Relaxed structures: Ba3BiO

Biaxial strain was applied to Ba3BiO in the (111) plane. Positive strain is tensile. Indices refer to the conventional cell of the ordered crystal (Pm-3m). The atoms and the rest of the lattice relaxed, so that the only stress is the imposed one.

Ba3BiO (Pm-3m), relaxed in r2SCAN (VASP):
{"group": "Pm-3m", "cell": {"a": 5.443}, "sites": [["Ba", "3c", 0, 0.5, 0.5], ["Bi", "1a", 0, 0, 0], ["O", "1b", 0.5, 0.5, 0.5]]}

Ba3BiO (Pm-3m), relaxed in PBEsol (VASP):
{"group": "Pm-3m", "cell": {"a": 5.366}, "sites": [["Ba", "3c", 0, 0.5, 0.5], ["Bi", "1a", 0, 0, 0], ["O", "1b", 0.5, 0.5, 0.5]]}

Ba3BiO (Pm-3m), relaxed in vdW-DF3-opt1 (Quantum ESPRESSO):
{"group": "Pm-3m", "cell": {"a": 5.394}, "sites": [["Ba", "3c", 0, 0.5, 0.5], ["Bi", "1a", 0, 0, 0], ["O", "1b", 0.5, 0.5, 0.5]]}

Ba3BiO (Pm-3m), relaxed in WC (SIESTA):
{"group": "Pm-3m", "cell": {"a": 5.382}, "sites": [["Ba", "3c", 0, 0.5, 0.5], ["Bi", "1a", 0, 0, 0], ["O", "1b", 0.5, 0.5, 0.5]]}

Ba3BiO (Pm-3m), -1% biaxial strain in the (111) plane, relaxed in r2SCAN (VASP):
{"group": "R-3m", "cell": {"a": 7.621, "c": 9.499}, "sites": [["Ba", "9e", 0, 0.5, 0], ["Bi", "3a", 0, 0, 0], ["O", "3b", 0, 0, 0.5]]}

Ba3BiO (Pm-3m), -1% biaxial strain in the (111) plane, relaxed in PBEsol (VASP):
{"group": "R-3m", "cell": {"a": 7.513, "c": 9.364}, "sites": [["Ba", "9e", 0, 0.5, 0], ["Bi", "3a", 0, 0, 0], ["O", "3b", 0, 0, 0.5]]}

Ba3BiO (Pm-3m), -1% biaxial strain in the (111) plane, relaxed in vdW-DF3-opt1 (Quantum ESPRESSO):
{"group": "R-3m", "cell": {"a": 7.552, "c": 9.416}, "sites": [["Ba", "9e", 0, 0.5, 0], ["Bi", "3a", 0, 0, 0], ["O", "3b", 0, 0, 0.5]]}

Ba3BiO (Pm-3m), -1% biaxial strain in the (111) plane, relaxed in WC (SIESTA):
{"group": "R-3m", "cell": {"a": 7.535, "c": 9.397}, "sites": [["Ba", "9e", 0, 0.5, 0], ["Bi", "3a", 0, 0, 0], ["O", "3b", 0, 0, 0.5]]}

Ba3BiO (Pm-3m), +1% biaxial strain in the (111) plane, relaxed in r2SCAN (VASP):
{"group": "R-3m", "cell": {"a": 7.775, "c": 9.36}, "sites": [["Ba", "9e", 0, 0.5, 0], ["Bi", "3a", 0, 0, 0], ["O", "3b", 0, 0, 0.5]]}

Ba3BiO (Pm-3m), +1% biaxial strain in the (111) plane, relaxed in PBEsol (VASP):
{"group": "R-3m", "cell": {"a": 7.665, "c": 9.226}, "sites": [["Ba", "9e", 0, 0.5, 0], ["Bi", "3a", 0, 0, 0], ["O", "3b", 0, 0, 0.5]]}

Ba3BiO (Pm-3m), +1% biaxial strain in the (111) plane, relaxed in vdW-DF3-opt1 (Quantum ESPRESSO):
{"group": "R-3m", "cell": {"a": 7.704, "c": 9.27}, "sites": [["Ba", "9e", 0, 0.5, 0], ["Bi", "3a", 0, 0, 0], ["O", "3b", 0, 0, 0.5]]}

Ba3BiO (Pm-3m), +1% biaxial strain in the (111) plane, relaxed in WC (SIESTA):
{"group": "R-3m", "cell": {"a": 7.687, "c": 9.249}, "sites": [["Ba", "9e", 0, 0.5, 0], ["Bi", "3a", 0, 0, 0], ["O", "3b", 0, 0, 0.5]]}

Ba3BiO (Pm-3m), +2% biaxial strain in the (111) plane, relaxed in r2SCAN (VASP):
{"group": "R-3m", "cell": {"a": 7.852, "c": 9.292}, "sites": [["Ba", "9e", 0, 0.5, 0], ["Bi", "3a", 0, 0, 0], ["O", "3b", 0, 0, 0.5]]}

Ba3BiO (Pm-3m), +2% biaxial strain in the (111) plane, relaxed in PBEsol (VASP):
{"group": "R-3m", "cell": {"a": 7.741, "c": 9.159}, "sites": [["Ba", "9e", 0, 0.5, 0], ["Bi", "3a", 0, 0, 0], ["O", "3b", 0, 0, 0.5]]}

Ba3BiO (Pm-3m), +2% biaxial strain in the (111) plane, relaxed in vdW-DF3-opt1 (Quantum ESPRESSO):
{"group": "R-3m", "cell": {"a": 7.781, "c": 9.2}, "sites": [["Ba", "9e", 0, 0.5, 0], ["Bi", "3a", 0, 0, 0], ["O", "3b", 0, 0, 0.5]]}

Ba3BiO (Pm-3m), +2% biaxial strain in the (111) plane, relaxed in WC (SIESTA):
{"group": "R-3m", "cell": {"a": 7.763, "c": 9.177}, "sites": [["Ba", "9e", 0, 0.5, 0], ["Bi", "3a", 0, 0, 0], ["O", "3b", 0, 0, 0.5]]}

Ba3BiO (Pm-3m), +2% biaxial strain in the (111) plane, other dimensions held, relaxed in r2SCAN (VASP):
{"group": "R-3m", "cell": {"a": 7.852, "c": 9.429}, "sites": [["Ba", "9e", 0, 0.5, 0], ["Bi", "3a", 0, 0, 0], ["O", "3b", 0, 0, 0.5]]}

Ba3BiO (Pm-3m), +2% biaxial strain in the (111) plane, other dimensions held, relaxed in PBEsol (VASP):
{"group": "R-3m", "cell": {"a": 7.741, "c": 9.294}, "sites": [["Ba", "9e", 0, 0.5, 0], ["Bi", "3a", 0, 0, 0], ["O", "3b", 0, 0, 0.5]]}

Ba3BiO (Pm-3m), +2% biaxial strain in the (111) plane, other dimensions held, relaxed in vdW-DF3-opt1 (Quantum ESPRESSO):
{"group": "R-3m", "cell": {"a": 7.781, "c": 9.342}, "sites": [["Ba", "9e", 0, 0.5, 0], ["Bi", "3a", 0, 0, 0], ["O", "3b", 0, 0, 0.5]]}

Ba3BiO (Pm-3m), +2% biaxial strain in the (111) plane, other dimensions held, relaxed in WC (SIESTA):
{"group": "R-3m", "cell": {"a": 7.763, "c": 9.322}, "sites": [["Ba", "9e", 0, 0.5, 0], ["Bi", "3a", 0, 0, 0], ["O", "3b", 0, 0, 0.5]]}
